Relaxed structures: MgTe2

Films of MgTe2 with (110) faces were cut to different thicknesses. Each has the bulk's composition, and bare surfaces. The in-plane lattice was held at the bulk's, and all atoms relaxed.

The (110) surface of MgTe2 (Pa-3), 5.0 Å film, relaxed in r2SCAN (VASP):
12
Lattice="7.079 0 0 0 10.0112 0 0 0 17.7356" pbc="T T F"
Te 5.97 2.578 6.348
Te 0.933 8.516 7.2
Te 6.066 6.484 7.25
Mg 3.945 2.487 8.247
Te 0.848 2.566 8.337
Mg 3.476 7.507 8.318
Mg 7.015 5.007 9.417
Te 4.387 9.948 9.398
Mg 0.405 0.016 9.488
Te 4.472 3.998 10.535
Te 2.526 6.03 10.485
Te 2.431 9.937 11.388

The (110) surface of MgTe2 (Pa-3), 5.0 Å film, relaxed in PBEsol (GPAW):
12
Lattice="6.9923 0 0 0 9.8886 0 0 0 17.7356" pbc="T T F"
Te 5.912 2.752 6.513
Te 0.919 8.37 7.067
Te 6.046 6.231 7.171
Mg 3.425 7.307 8.177
Mg 3.85 2.567 8.369
Te 0.825 2.565 8.522
Te 4.321 9.796 9.213
Mg 0.354 9.794 9.366
Mg 6.921 5.053 9.559
Te 2.55 6.13 10.565
Te 4.415 3.991 10.669
Te 2.416 9.609 11.222

The (110) surface of MgTe2 (Pa-3), 7.4 Å film, relaxed in r2SCAN (VASP):
18
Lattice="7.079 0 0 0 10.0112 0 0 0 20.2109" pbc="T T F"
Te 5.959 2.64 6.484
Te 6.304 6.387 7.432
Te 0.949 8.583 7.655
Mg 3.774 7.646 7.833
Mg 3.627 2.62 8.054
Te 0.711 2.577 8.587
Te 4.372 0.112 8.97
Te 2.682 6.067 9.792
Mg 0 0 10.105
Mg 0 5.006 10.105
Te 4.397 3.944 10.419
Te 2.707 9.9 11.241
Te 6.368 7.435 11.624
Mg 3.452 7.391 12.157
Mg 3.305 2.365 12.378
Te 6.13 1.428 12.555
Te 0.775 3.624 12.778
Te 1.12 7.371 13.727

The (110) surface of MgTe2 (Pa-3), 7.4 Å film, relaxed in PBEsol (GPAW):
18
Lattice="6.9923 0 0 0 9.8886 0 0 0 20.2109" pbc="T T F"
Te 5.869 2.776 6.628
Te 6.333 6.203 7.379
Te 1.018 8.44 7.722
Mg 3.89 7.573 7.766
Mg 3.556 2.747 8.215
Te 0.693 2.527 8.697
Te 4.315 0.166 8.967
Te 2.647 5.971 9.589
Mg 0 0 10.105
Mg 0 4.944 10.105
Te 4.345 3.917 10.622
Te 2.677 9.723 11.244
Te 6.299 7.362 11.514
Mg 3.436 7.141 11.995
Mg 3.102 2.316 12.445
Te 5.974 1.448 12.489
Te 0.659 3.685 12.832
Te 1.123 7.113 13.582

The (110) surface of MgTe2 (Pa-3), 9.9 Å film, relaxed in r2SCAN (VASP):
24
Lattice="7.079 0 0 0 10.0112 0 0 0 22.6861" pbc="T T F"
Te 5.939 2.591 6.363
Te 6.209 6.425 7.362
Te 0.935 8.574 7.465
Mg 3.639 2.555 7.967
Mg 3.62 7.569 8.058
Te 0.717 2.591 8.445
Te 4.4 0.075 9.018
Mg 6.999 5.079 9.833
Mg 0.19 9.971 9.91
Te 4.332 3.892 10.333
Te 2.703 6.115 10.257
Te 2.791 9.993 11.296
Te 6.33 7.527 11.39
Te 6.243 1.394 12.429
Te 0.793 3.617 12.353
Mg 3.73 7.549 12.776
Mg 3.459 2.429 12.853
Te 0.861 7.433 13.669
Te 4.257 4.917 14.241
Mg 0.08 9.951 14.628
Mg 0.1 4.953 14.719
Te 4.475 8.945 15.221
Te 2.67 1.084 15.324
Te 2.399 4.918 16.323

The (110) surface of MgTe2 (Pa-3), 9.9 Å film, relaxed in PBEsol (GPAW):
24
Lattice="6.9923 0 0 0 9.8886 0 0 0 22.6861" pbc="T T F"
Te 5.861 2.743 6.438
Te 6.164 6.267 7.321
Te 0.932 8.463 7.496
Mg 3.57 2.556 8.025
Mg 3.594 7.421 8.057
Te 0.692 2.564 8.515
Te 4.356 0.058 9.029
Mg 6.9 5.041 9.832
Mg 0.185 9.83 9.913
Te 2.668 6.056 10.307
Te 4.29 3.83 10.404
Te 2.743 9.863 11.293
Te 6.239 7.442 11.393
Te 0.794 3.587 12.282
Te 6.164 1.36 12.38
Mg 3.681 7.475 12.774
Mg 3.404 2.375 12.854
Te 0.86 7.359 13.657
Te 4.188 4.853 14.171
Mg 0.098 9.884 14.629
Mg 0.074 4.861 14.662
Te 4.428 8.842 15.19
Te 2.668 1.15 15.365
Te 2.365 4.674 16.248

The (110) surface of MgTe2 (Pa-3), 12.4 Å film, relaxed in r2SCAN (VASP):
30
Lattice="7.079 0 0 0 10.0112 0 0 0 25.1614" pbc="T T F"
Te 5.956 2.589 6.342
Te 6.22 6.424 7.407
Te 0.913 8.593 7.504
Mg 3.607 2.522 7.877
Mg 3.628 7.593 7.998
Te 0.703 2.586 8.456
Te 4.413 0.084 8.984
Mg 7.011 5.056 9.924
Mg 0.141 9.994 9.978
Te 2.663 6.096 10.138
Te 4.336 3.904 10.203
Te 2.767 0.001 11.226
Te 6.302 7.514 11.429
Te 6.322 1.348 12.573
Mg 3.54 2.503 12.581
Te 0.757 3.658 12.588
Mg 3.54 7.508 12.581
Te 0.777 7.503 13.733
Te 4.312 5.005 13.935
Te 2.743 1.102 14.959
Te 4.416 8.92 15.024
Mg 6.938 5.023 15.184
Mg 0.068 9.96 15.237
Te 2.666 4.922 16.178
Te 6.376 2.419 16.706
Mg 3.451 7.424 17.164
Mg 3.472 2.484 17.284
Te 6.166 6.423 17.658
Te 0.859 8.593 17.754
Te 1.123 2.417 18.819

The (110) surface of MgTe2 (Pa-3), 12.4 Å film, relaxed in PBEsol (GPAW):
30
Lattice="6.9923 0 0 0 9.8886 0 0 0 25.1614" pbc="T T F"
Te 5.895 2.77 6.449
Te 6.216 6.258 7.374
Te 0.937 8.484 7.571
Mg 3.547 2.511 7.947
Mg 3.646 7.45 7.977
Te 0.691 2.553 8.554
Te 4.388 0.062 9.004
Mg 6.936 5.014 9.951
Mg 0.147 9.853 10.008
Te 2.641 6.051 10.152
Te 4.306 3.86 10.27
Te 2.742 0.009 11.235
Te 6.209 7.431 11.44
Te 6.245 1.311 12.562
Mg 3.496 2.472 12.581
Te 0.747 3.633 12.599
Mg 3.496 7.416 12.581
Te 0.784 7.402 13.721
Te 4.251 4.936 13.926
Te 2.686 1.084 14.892
Te 4.352 8.782 15.009
Mg 6.846 4.98 15.154
Mg 0.056 9.819 15.21
Te 2.604 4.882 16.158
Te 6.302 2.392 16.608
Mg 3.445 2.433 17.214
Mg 3.346 7.383 17.184
Te 6.055 6.349 17.591
Te 0.777 8.575 17.788
Te 1.098 2.174 18.713
